Orthorhombic TaNbW4 from first principles

This crystal was modelled from TaW2 (Fmmm; itself made from W by substitution) by making a 1 + 1 superlattice of Ta and Nb (001) planes ({110} on the underlying cubic axes).

PBEsol: plane-wave DFT (VASP), gave the structure
MACE-MPA-0: machine-learned potential, relaxed for itself

Computing times, on virtual CPUs of a shared server
Method | k-points | Work | Runs | Total CPU time
PBEsol (VASP) | 12×12×1 to 14×14×14 | 4 cells of 3 to 12 atoms, relaxed | 19 | 78 min
r2SCAN (VASP) | 14×14×3 or 14×14×14 | 2 cells of 3 to 6 atoms, relaxed | 10 | 47 min
MACE-MPA-0 | n/a | 4 cells of 3 to 12 atoms, relaxed, some with elastic constants | 98 | 1 min
This crystal was computed as one of a series. A total includes any relaxation, mostly from another method's geometry, and further runs for band edges, spin states, other properties or references, whose cells and meshes can differ.

The density of states is a broadened average over interpolated bands, and can be 20% or more from the value at the Fermi level itself. The k-mesh alone can make changes of about 3% in the density of states, so its trend here is hardly resolved.

The crystal is orthorhombic (Cmmm). Its primitive cell in extended XYZ format, in Å:
6
Lattice="0.9402 -2.5994 0 -2.7642 -0.0041 0 0 0 -13.5343" pbc="T T T"
Nb -0.912 -1.302 0
Ta 0 0 -6.767
W 0 0 -11.244
W -0.912 -1.302 -4.48
W -0.912 -1.302 -9.054
W 0 0 -2.291

Property | Method and value
Formation energy (eV/atom) | PBEsol gives −0.067, MACE-MPA-0 gives −0.062
Volume per atom (Å³) | PBEsol gives 16.22, MACE-MPA-0 gives 16.74
Bulk modulus (GPa) | MACE-MPA-0 gives 320
Density of states within 0.4 eV of E_F (states/eV per atom) | PBEsol gives 0.48

It has no band gap in PBEsol.

At 0 K, MACE-MPA-0 finds no imaginary vibration in a supercell of 24 atoms.